Relaxed structures: SiSe2

In SiSe2, a fraction x of the Si atoms was replaced by Ge. Every composition used one cell of 9 atoms with 3 of these sites, and the atoms and the lattice relaxed.

SiSe2 (P3121), relaxed in PBEsol (VASP):
{"group": "P3_121", "cell": {"a": 5.978, "c": 7.204}, "sites": [["Se", "6c", 0.0372, 0.6769, 0.3976], ["Si", "3a", 0, 0.4528, "2/3"]]}

GeSe2 (P3121), relaxed in PBEsol (VASP):
{"group": "P3_121", "cell": {"a": 6.072, "c": 7.365}, "sites": [["Ge", "3a", 0, 0.4525, "2/3"], ["Se", "6c", 0.0251, 0.6685, 0.3895]]}
